Trigonal Mg5STe4 from first principles

Mg5STe4 was built from Cd5STe4 (R3m; itself made from CdTe by substitution) by replacing Cd by Mg.

How was it computed?
LDA: plane-wave DFT (VASP), gave the structure
PET-OMat-S: machine-learned potential, relaxed for itself

Computing times, on virtual CPUs of a shared server
Method | k-points | One run
LDA (VASP) | 7×7×7 | 4.3 min on 1 CPU
PET-OMat-S | n/a | under 1 s on 1 CPU
One run is the wall time to compute the 10-atom cell from scratch, at fixed geometry with those k-points, plus any analysis of its bands, orbitals and charges, which differs between methods.

Spin-orbit coupling is left out of the properties listed below, though the crystal holds Te. The formation energy's elemental references include the S8 molecule.

Where are the atoms?
The crystal is trigonal (R3m). Its primitive cell in fractional coordinates:
a, b, c = 4.394, 4.394, 18.232 Å; α, β, γ = 96.92°, 96.92°, 60°
S 0.1492 0.1492 0.4476
Mg 0.9999 0.9999 0.9997
Mg 0.597 0.597 0.7909
Mg 0.1938 0.1938 0.5815
Mg 0.8056 0.8056 0.4169
Mg 0.4028 0.4028 0.2085
Te 0.949 0.949 0.8469
Te 0.546 0.546 0.6381
Te 0.7548 0.7548 0.2643
Te 0.3519 0.3519 0.0557

What does the calculation predict?
Band gap (eV): LDA gives 1.78
Formation energy (eV/atom): LDA gives −0.935, PET-OMat-S gives −0.947
Volume per atom (Å³): LDA gives 30.19, PET-OMat-S gives 32.05
Bulk modulus (GPa): PET-OMat-S gives 36
Harmonic-mean electron mass (m_e): LDA gives 0.226
Harmonic-mean hole mass (m_e): LDA gives 0.46

In LDA the gap is direct; the valence edge is mainly Te p; the conduction edge is mainly Mg s, S s and Te s.

What is known of its stability?
At 0 K, PET-OMat-S finds no imaginary vibration in a supercell of 40 atoms.